Tetragonal Rh4Cu from first principles

The starting structure is a calculated one from the Alexandria database (agm003193517).

Structure relaxed by r2SCAN in our DFT code. Relaxed separately: the hybrid HSE06 (our DFT code), PBEsol (our DFT code) and the machine-learned potential PET-MAD-S 1.6.

Computing times, on virtual CPUs of a shared AMD EPYC server
Method | k-points | One run
r2SCAN (our DFT code) | 11×11×11 | 57 s on 1 CPU
r2SCAN (VASP) | 11×11×11 | not given
PBEsol (our DFT code) | 11×11×11 | 54 s on 1 CPU
TPSS (VASP) | 11×11×11 | not given
mBEEF (VASP) | 11×11×11 | not given
HSE06 (our DFT code) | 9×9×9 | 53 s on 6 CPUs
HISS (our DFT code) | 9×9×9 | 49 s on 6 CPUs
PET-MAD-S 1.6 | n/a | under 1 s on 1 CPU
One run is the wall time to compute the 5-atom cell from scratch, at fixed geometry with those k-points, plus any analysis of its bands, orbitals and charges, which differs between methods.

HSE06 tends to make a metal's bands too wide and its moments too large, so a GGA is often nearer to measurement. The density of states is a broadened average over interpolated bands, and can be 20% or more from the value at the Fermi level itself.

data_Rh4Cu
_symmetry_space_group_name_H-M 'I4/m'
_symmetry_Int_Tables_number 87
_cell_length_a 5.958
_cell_length_b 5.958
_cell_length_c 3.761
_cell_angle_alpha 90
_cell_angle_beta 90
_cell_angle_gamma 90
loop_
_atom_site_label
_atom_site_fract_x
_atom_site_fract_y
_atom_site_fract_z
Cu1 0 0 0
Rh1 0.1996 0.398 0

At 0 K, r2SCAN finds no imaginary vibration at the zone centre. In r2SCAN it is unstable against its elements.

Property | Method and value
Formation energy (eV/atom) | r2SCAN gives 0.034, HSE06 gives 0.039, PBEsol gives 0.047, PET-MAD-S 1.6 gives 0.009
Volume per atom (Å³) | r2SCAN gives 13.35, HSE06 gives 13.23, PBEsol gives 13.15, PET-MAD-S 1.6 gives 13.35
Bulk modulus (GPa) | PBEsol gives 267, PET-MAD-S 1.6 gives 231
Density of states at E_F (states/eV per atom) | r2SCAN gives 1.12, HSE06 gives 0.82, PBEsol gives 1.16
Shear modulus (GPa) | PBEsol gives 132, PET-MAD-S 1.6 gives 109
Debye temperature from elasticity (K) | PBEsol gives 466, PET-MAD-S 1.6 gives 425
Highest phonon at Γ (cm⁻¹) | r2SCAN gives 224, HSE06 gives 227, PBEsol gives 231, PET-MAD-S 1.6 gives 217

It has no band gap in r2SCAN, and the states at the Fermi level are mainly Rh d. It has none in HSE06 or HISS either.